Relaxed structures: WCrSi4

Biaxial strain was applied to WCrSi4 in the (001) plane. Positive strain is tensile. Indices refer to the conventional cell of the ordered crystal (Cmmm). On the tetragonal axes of the simpler crystal in which Cr and W aren't told apart, (001) is of the type {110}. The atoms and the rest of the lattice relaxed, so that the only stress is the imposed one.

WCrSi4 (Cmmm), -1.6% biaxial strain in the (001) plane, relaxed in LDA (VASP):
{"group": "Cmmm", "cell": {"a": 4.358, "b": 7.519, "c": 4.445}, "sites": [["Cr", "2c", 0, 0.5, 0.5], ["Si", "4i", 0, 0.3371, 0], ["Si", "4j", 0, 0.1672, 0.5], ["W", "2a", 0, 0, 0]]}

WCrSi4 (Cmmm), -0.8% biaxial strain in the (001) plane, relaxed in LDA (VASP):
{"group": "Cmmm", "cell": {"a": 4.393, "b": 7.58, "c": 4.432}, "sites": [["Cr", "2c", 0, 0.5, 0.5], ["Si", "4i", 0, 0.3374, 0], ["Si", "4j", 0, 0.1671, 0.5], ["W", "2a", 0, 0, 0]]}

WCrSi4 (Cmmm), +0.8% biaxial strain in the (001) plane, relaxed in LDA (VASP):
{"group": "Cmmm", "cell": {"a": 4.464, "b": 7.702, "c": 4.407}, "sites": [["Cr", "2c", 0, 0.5, 0.5], ["Si", "4i", 0, 0.3382, 0], ["Si", "4j", 0, 0.1668, 0.5], ["W", "2a", 0, 0, 0]]}

WCrSi4 (Cmmm), +1.6% biaxial strain in the (001) plane, relaxed in LDA (VASP):
{"group": "Cmmm", "cell": {"a": 4.499, "b": 7.763, "c": 4.394}, "sites": [["Cr", "2c", 0, 0.5, 0.5], ["Si", "4i", 0, 0.3387, 0], ["Si", "4j", 0, 0.1666, 0.5], ["W", "2a", 0, 0, 0]]}

WCrSi4 (Cmmm), +1.6% biaxial strain in the (001) plane, other dimensions held, relaxed in LDA (VASP):
{"group": "Cmmm", "cell": {"a": 4.499, "b": 7.763, "c": 4.419}, "sites": [["Cr", "2c", 0, 0.5, 0.5], ["Si", "4i", 0, 0.3386, 0], ["Si", "4j", 0, 0.1665, 0.5], ["W", "2a", 0, 0, 0]]}
